Hexagonal GdInPb from first principles

GdInPb was derived from GdAgPb (P63/mmc; itself made from GdCuPb by substitution) by replacing Ag by In.

How was it computed?
Structure relaxed by PBE in the program VASP. Relaxed separately: the machine-learned potential PET-OMat-S.

Computing times, on virtual CPUs of a shared server
Method | k-points | One run
PBE (VASP) | 9×9×5 | 2.4 min on 16 CPUs
PET-OMat-S | n/a | under 1 s on 1 CPU
One run is the wall time to compute the 6-atom cell from scratch, at fixed geometry with those k-points, plus any analysis of its bands, orbitals and charges, which differs between methods.

A machine-learned potential finds that this structure, once disturbed, distorts and gains at least 22 meV per atom. The density of states is a broadened average over interpolated bands, and can be 20% or more from the value at the Fermi level itself. The orbitals' densities at the program's own Fermi level add up to more than the PBE density of states. Two such values in three are over 10% too low, and some by half. PBE: Without U the 4f levels lie too near the Fermi level. The spins were started parallel, and another order may lie lower.

What does the calculation predict?
Method | Formation energy (eV/atom) | Spin moment per atom (μB) | Volume per atom (Å³) | Density of states at E_F (states/eV per atom)
PBE | −0.290 | 2.38 | 28.75 | 1.45
PET-OMat-S | −0.319 | n/a | 28.46 | n/a

It has no band gap in PBE, and the states at the Fermi level are mainly Gd f.

What is known of its stability?
At 0 K, PET-OMat-S finds it unstable against strain.

Where are the atoms?
The crystal is hexagonal, P63/mmc (No. 194), with a = 5.316 Å, c = 7.048 Å. Its sites are In 2c (1/3, 2/3, 1/4); Gd 2a (0, 0, 0); Pb 2d (2/3, 1/3, 1/4).